Relaxed structures: Rb

The crystal structure of Rb was changed from bcc to fcc or I4/mmm. The composition was held, and the atoms and the lattice relaxed within each structure's symmetry.

Rb (Im-3m), relaxed in rev-vdW-DF2 (VASP):
{"group": "Im-3m", "cell": {"a": 5.554}, "sites": [["Rb", "2a", 0, 0, 0]]}

Rb (Im-3m), relaxed in AM05 (SIESTA):
{"group": "Im-3m", "cell": {"a": 5.265}, "sites": [["Rb", "2a", 0, 0, 0]]}

Rb (Fm-3m), relaxed in PBEsol (our DFT code):
{"group": "Fm-3m", "cell": {"a": 7.026}, "sites": [["Rb", "4a", 0, 0, 0]]}

Rb (Fm-3m), relaxed in rev-vdW-DF2 (VASP):
{"group": "Fm-3m", "cell": {"a": 7.003}, "sites": [["Rb", "4a", 0, 0, 0]]}

Rb (Fm-3m), relaxed in r2SCAN (our DFT code):
{"group": "Fm-3m", "cell": {"a": 7.253}, "sites": [["Rb", "4a", 0, 0, 0]]}

Rb (Fm-3m), relaxed in AM05 (SIESTA):
{"group": "Fm-3m", "cell": {"a": 6.64}, "sites": [["Rb", "4a", 0, 0, 0]]}

Rb (I4/mmm), relaxed in rev-vdW-DF2 (VASP):
{"group": "I4/mmm", "cell": {"a": 5.677, "c": 5.316}, "sites": [["Rb", "2a", 0, 0, 0]]}
